Relaxed structures: YRuRh2C

One point defect at a time was put into YRuRh2C: Y vacancy; Rh vacancy; Ru-on-Rh antisite. The perfect cell has 30 atoms. Its lattice was held, and the atoms relaxed.

YRuRh2C (P4/mmm), relaxed in PBEsol:
{"group": "P4/mmm", "cell": {"a": 4.127, "c": 4.093}, "sites": [["C", "1d", 0.5, 0.5, 0.5], ["Rh", "2e", 0, 0.5, 0.5], ["Ru", "1c", 0.5, 0.5, 0], ["Y", "1a", 0, 0, 0]]}

YRuRh2C (P4/mmm), relaxed in r2SCAN+D3(BJ)-ATM:
{"group": "P4/mmm", "cell": {"a": 4.151, "c": 4.105}, "sites": [["C", "1d", 0.5, 0.5, 0.5], ["Rh", "2e", 0, 0.5, 0.5], ["Ru", "1c", 0.5, 0.5, 0], ["Y", "1a", 0, 0, 0]]}

A neutral Y vacancy in YRuRh2C (P4/mmm), 30-atom cell, relaxed in r2SCAN:
{"group": "C2/m", "cell": {"a": 11.701, "b": 8.323, "c": 9.218, "beta": 107.83}, "sites": [["C", "4e", 0.25, 0.25, 0], ["C", "8j", 0.0824, 0.2478, 0.3301], ["Rh", "4f", 0.25, 0.25, 0.5], ["Rh", "4i", 0.0797, 0, 0.3275], ["Rh", "4i", 0.0819, 0.5, 0.3324], ["Rh", "4i", 0.2475, 0, 0.999], ["Rh", "8j", 0.0837, 0.2472, 0.8355], ["Ru", "4h", 0, 0.2504, 0.5], ["Ru", "8j", 0.1655, 0.2491, 0.1656], ["Y", "2b", 0, 0.5, 0], ["Y", "4i", 0.1672, 0.5, 0.6688], ["Y", "4i", 0.1676, 0, 0.6657]]}

A neutral Y vacancy in YRuRh2C (P4/mmm), 30-atom cell, relaxed in PBEsol:
{"group": "C2/m", "cell": {"a": 11.626, "b": 8.255, "c": 9.168, "beta": 108.01}, "sites": [["C", "4e", 0.25, 0.25, 0], ["C", "8j", 0.0825, 0.2482, 0.3304], ["Rh", "4f", 0.25, 0.25, 0.5], ["Rh", "4i", 0.081, 0, 0.3284], ["Rh", "4i", 0.0826, 0.5, 0.3329], ["Rh", "4i", 0.2472, 0, 0.9988], ["Rh", "8j", 0.0832, 0.2467, 0.8356], ["Ru", "4h", 0, 0.2503, 0.5], ["Ru", "8j", 0.1656, 0.2488, 0.1653], ["Y", "2b", 0, 0.5, 0], ["Y", "4i", 0.167, 0.5, 0.6693], ["Y", "4i", 0.1672, 0, 0.6661]]}

A neutral Rh vacancy in YRuRh2C (P4/mmm), 30-atom cell, relaxed in r2SCAN:
{"group": "C2/m", "cell": {"a": 11.701, "b": 8.323, "c": 9.218, "beta": 107.83}, "sites": [["C", "2a", 0, 0, 0], ["C", "2b", 0, 0.5, 0], ["C", "4i", 0.1548, 0.5, 0.6548], ["C", "4i", 0.1674, 0, 0.6648], ["Rh", "2c", 0, 0, 0.5], ["Rh", "4g", 0, 0.2511, 0], ["Rh", "4i", 0.1623, 0.5, 0.1695], ["Rh", "4i", 0.1627, 0, 0.1702], ["Rh", "8j", 0.1777, 0.2521, 0.6723], ["Ru", "4i", 0.0846, 0, 0.8307], ["Ru", "4i", 0.0922, 0.5, 0.8358], ["Ru", "4i", 0.243, 0, 0.4916], ["Y", "4e", 0.25, 0.25, 0], ["Y", "8j", 0.0761, 0.2621, 0.3411]]}

A neutral Rh vacancy in YRuRh2C (P4/mmm), 30-atom cell, relaxed in PBEsol:
{"group": "C2/m", "cell": {"a": 11.626, "b": 8.255, "c": 9.168, "beta": 108.01}, "sites": [["C", "2a", 0, 0, 0], ["C", "2b", 0, 0.5, 0], ["C", "4i", 0.1552, 0.5, 0.6551], ["C", "4i", 0.1674, 0, 0.6649], ["Rh", "2c", 0, 0, 0.5], ["Rh", "4g", 0, 0.2508, 0], ["Rh", "4i", 0.1628, 0.5, 0.1695], ["Rh", "4i", 0.1633, 0, 0.1707], ["Rh", "8j", 0.1778, 0.2519, 0.6725], ["Ru", "4i", 0.0842, 0, 0.8309], ["Ru", "4i", 0.0921, 0.5, 0.8367], ["Ru", "4i", 0.2427, 0, 0.4916], ["Y", "4e", 0.25, 0.25, 0], ["Y", "8j", 0.0759, 0.2626, 0.3413]]}

A neutral Ru-on-Rh antisite in YRuRh2C (P4/mmm), 30-atom cell, relaxed in r2SCAN:
{"group": "C2/m", "cell": {"a": 11.701, "b": 8.323, "c": 9.218, "beta": 107.83}, "sites": [["C", "2a", 0, 0, 0], ["C", "2b", 0, 0.5, 0], ["C", "4i", 0.1659, 0.5, 0.6665], ["C", "4i", 0.1673, 0, 0.6672], ["Rh", "2c", 0, 0, 0.5], ["Rh", "4g", 0, 0.2502, 0], ["Rh", "4i", 0.1681, 0, 0.1662], ["Rh", "4i", 0.1684, 0.5, 0.1661], ["Rh", "8j", 0.1599, 0.2497, 0.6608], ["Ru", "2d", 0, 0.5, 0.5], ["Ru", "4i", 0.0816, 0.5, 0.8329], ["Ru", "4i", 0.0824, 0, 0.8336], ["Ru", "4i", 0.2493, 0.5, 0.4996], ["Y", "4e", 0.25, 0.25, 0], ["Y", "8j", 0.0854, 0.2502, 0.3315]]}

A neutral Ru-on-Rh antisite in YRuRh2C (P4/mmm), 30-atom cell, relaxed in PBEsol:
{"group": "C2/m", "cell": {"a": 11.626, "b": 8.255, "c": 9.168, "beta": 108.01}, "sites": [["C", "2a", 0, 0, 0], ["C", "2b", 0, 0.5, 0], ["C", "4i", 0.1661, 0.5, 0.6665], ["C", "4i", 0.1672, 0, 0.6671], ["Rh", "2c", 0, 0, 0.5], ["Rh", "4g", 0, 0.2502, 0], ["Rh", "4i", 0.1678, 0, 0.1662], ["Rh", "4i", 0.168, 0.5, 0.1662], ["Rh", "8j", 0.1609, 0.2497, 0.6617], ["Ru", "2d", 0, 0.5, 0.5], ["Ru", "4i", 0.082, 0.5, 0.8329], ["Ru", "4i", 0.0827, 0, 0.8335], ["Ru", "4i", 0.2493, 0.5, 0.4996], ["Y", "4e", 0.25, 0.25, 0], ["Y", "8j", 0.085, 0.2503, 0.3318]]}

A neutral Ru-on-Rh antisite in YRuRh2C (P4/mmm), 30-atom cell, relaxed in r2SCAN+D3(BJ)-ATM:
{"group": "C2/m", "cell": {"a": 11.677, "b": 8.303, "c": 9.201, "beta": 107.86}, "sites": [["C", "2a", 0, 0, 0], ["C", "2b", 0, 0.5, 0], ["C", "4i", 0.166, 0.5, 0.6665], ["C", "4i", 0.1673, 0, 0.6673], ["Rh", "2c", 0, 0, 0.5], ["Rh", "4g", 0, 0.2503, 0], ["Rh", "4i", 0.1681, 0, 0.1662], ["Rh", "4i", 0.1684, 0.5, 0.1662], ["Rh", "8j", 0.16, 0.2497, 0.6609], ["Ru", "2d", 0, 0.5, 0.5], ["Ru", "4i", 0.0816, 0.5, 0.8329], ["Ru", "4i", 0.0824, 0, 0.8336], ["Ru", "4i", 0.2493, 0.5, 0.4996], ["Y", "4e", 0.25, 0.25, 0], ["Y", "8j", 0.0853, 0.2502, 0.3315]]}
